Relaxed structures: Al2Cu

In Al2Cu, every Cu atom was replaced by Ti, Co or Ni. Each began in the structure of Al2Cu, and the atoms and the lattice relaxed within its symmetry.

Al2Cu (Immm), relaxed in PBE (VASP):
{"group": "Immm", "cell": {"a": 2.796, "b": 3.794, "c": 8.328}, "sites": [["Al", "4i", 0, 0, 0.3381], ["Cu", "2a", 0, 0, 0]]}

Al2Cu (Immm), relaxed in PBEsol (CP2K):
{"group": "Immm", "cell": {"a": 2.776, "b": 3.761, "c": 8.314}, "sites": [["Al", "4i", 0, 0, 0.3388], ["Cu", "2a", 0, 0, 0]]}

Al2Ti (Immm), relaxed in PBE (VASP):
{"group": "Immm", "cell": {"a": 2.818, "b": 3.747, "c": 9.309}, "sites": [["Al", "4i", 0, 0, 0.3285], ["Ti", "2a", 0, 0, 0]]}

Al2Ti (Immm), relaxed in PBEsol (CP2K):
{"group": "Immm", "cell": {"a": 2.8, "b": 3.725, "c": 9.275}, "sites": [["Al", "4i", 0, 0, 0.3293], ["Ti", "2a", 0, 0, 0]]}

Al2Ni (Immm), relaxed in PBE (VASP):
{"group": "Immm", "cell": {"a": 3.107, "b": 3.263, "c": 7.999}, "sites": [["Al", "4i", 0, 0, 0.3415], ["Ni", "2a", 0, 0, 0]]}

Al2Ni (Immm), relaxed in PBEsol (CP2K):
{"group": "Immm", "cell": {"a": 3.082, "b": 3.242, "c": 7.956}, "sites": [["Al", "4i", 0, 0, 0.3419], ["Ni", "2a", 0, 0, 0]]}

Al2Ti (Immm), held on the lattice of Al2Cu, relaxed in PBE (VASP):
{"group": "Immm", "cell": {"a": 2.796, "b": 3.793, "c": 8.33}, "sites": [["Al", "4i", 0, 0, 0.3297], ["Ti", "2a", 0, 0, 0]]}

Al2Ti (Immm), held on the lattice of Al2Cu, relaxed in PBEsol (CP2K):
{"group": "Immm", "cell": {"a": 2.776, "b": 3.761, "c": 8.314}, "sites": [["Al", "4i", 0, 0, 0.3298], ["Ti", "2a", 0, 0, 0]]}
